Relaxed structures from a DFT study of Ge (Fd-3m) with Ga on 1.56% of the Ge sites (6.8×10²⁰ cm⁻³); periodic array of neutral dopants, at the undoped r2SCAN lattice

They can include metastable forms, forms that only their symmetry keeps from distorting, and reference structures, such as a clean host or a free molecule. Many lattices were held, and may come from another functional.

A doped cell (1 Ga and 63 Ge atoms), relaxed in r2SCAN on the undoped crystal's lattice:
64
Lattice="11.353 0 0 0 11.353 0 0 0 11.353" pbc="T T T"
Ge 0.708 0.695 0.706
Ge 6.392 0.729 0.702
Ge 3.549 3.548 0.706
Ge 9.209 3.547 0.705
Ge 0.71 6.388 0.705
Ge 6.39 6.389 0.704
Ge 3.551 9.23 0.704
Ge 9.244 9.231 0.702
Ge 4.968 2.128 2.128
Ge 10.644 2.13 2.12
Ge 2.129 4.968 2.127
Ge 7.81 4.972 2.13
Ge 4.97 7.809 2.125
Ge 10.642 7.807 2.128
Ge 2.134 10.649 2.129
Ge 7.808 10.647 2.117
Ge 3.551 0.712 3.544
Ge 9.225 0.711 3.546
Ge 0.709 3.548 3.546
Ge 6.391 3.547 3.547
Ge 3.549 6.388 3.547
Ge 9.226 6.39 3.544
Ge 0.707 9.231 3.546
Ge 6.39 9.228 3.544
Ge 2.134 2.127 4.962
Ge 7.809 2.129 4.975
Ge 4.97 4.966 4.967
Ge 10.642 4.973 4.962
Ge 2.127 7.81 4.966
Ge 7.81 7.805 4.963
Ge 4.966 10.649 4.962
Ge 10.642 10.648 4.975
Ge 0.707 0.73 6.388
Ge 6.392 0.692 6.389
Ge 3.55 3.546 6.387
Ge 9.244 3.546 6.388
Ge 0.707 6.391 6.387
Ge 6.391 6.386 6.387
Ge 3.547 9.23 6.386
Ge 9.206 9.231 6.389
Ge 4.977 2.127 7.805
Ge 10.632 2.118 7.82
Ge 2.133 4.973 7.805
Ge 7.808 4.958 7.806
Ge 4.967 7.806 7.805
Ge 10.641 7.817 7.805
Ge 2.119 10.646 7.806
Ge 7.825 10.664 7.821
Ge 3.547 0.711 9.223
Ga 9.229 0.716 9.225
Ge 0.71 3.548 9.205
Ge 6.391 3.544 9.241
Ge 3.55 6.389 9.221
Ge 9.225 6.387 9.223
Ge 0.704 9.23 9.241
Ge 6.392 9.232 9.203
Ge 2.121 2.131 10.642
Ge 7.824 2.117 10.627
Ge 4.966 4.972 10.638
Ge 10.645 4.961 10.641
Ge 2.133 7.805 10.638
Ge 7.808 7.817 10.638
Ge 4.978 10.648 10.639
Ge 10.631 10.663 10.627
